Gd2Pd3Ge2 (Pmma)

The starting structure is that of Ca2Ni3Ge2 (Pmma), with Ca replaced by Gd, and Ni replaced by Pd.

Method
VASP relaxed the atoms and the lattice in PBE+U, with PBE PAW potentials (Ge_d, Pd, Gd), a 520 eV cutoff, Gaussian smearing of 0.1 eV, U = 6 eV on Gd f and 3×6×4 k-points along the computed cell's own vectors. The spins are collinear and spin–orbit coupling is left out, so no moment has an orbital part. An atom's moment is the part within a sphere round it, so the atoms' moments needn't add up to the cell's. In a test, a search of spin orders like the one below ended with antiparallel spins for three in four known antiferromagnets, and with parallel ones for seven in eight ferromagnets.

Computing times, on virtual CPUs of a shared server
Method | k-points | Work | Runs | Total CPU time
PBE+U (VASP) | 3×6×4 | 1 cell of 14 atoms, relaxed | 7 | 27 h
A total includes any relaxation, mostly from another method's geometry, and further runs for band edges, spin states, other properties or references, whose cells and meshes can differ.

The PBE+U formation energy is against the pure elements, each relaxed by the same method, and has no fitted corrections. In a test on known compounds, such values lay typically 0.05 eV per atom from measured enthalpies, and over 0.18 in one case of ten. It doesn't show whether the crystal is stable against other compounds.

Results
Property | Method and value
Net spin moment of the 14-atom cell | PBE+U gives 29.43 μB
Formation energy | PBE+U gives −0.772 eV/atom
Volume | PBE+U gives 20.43 Å³ per atom

In PBE+U the state given has parallel spins, and no gap or one of under 0.1 eV. Its spins started with sizes of 7 μB on Gd. The crystal was first relaxed from a start with parallel spins, and two other patterns of signs were then tried at that geometry. The first state is the one given. The nearest other had antiparallel spins that cancel, and lay 3 meV per atom of Gd above it. So small a difference leaves the true order open. The relaxation kept the symmetry of the atoms and their starting spins. Any distortions of under 0.02 Å were then averaged out.

Structure
The crystal is orthorhombic, Pmma (No. 51), with a = 9.598 Å, b = 4.271 Å, c = 6.976 Å. These and the sites are of the conventional cell, and the computed one has 14 atoms.

Element | Site | Position | Spin moment in PBE+U (μB)
Ge | 2e | 1/4, 0, 0.4465 | −0.02
Ge | 2b | 0, 1/2, 0 | 0.01
Pd | 2f | 1/4, 1/2, 0.1992 | 0.02
Pd | 4i | 0.0550, 0, 0.1945 | 0.03
Gd | 2e | 3/4, 0, 0.1276 | 6.94
Gd | 2d | 0, 1/2, 1/2 | 6.94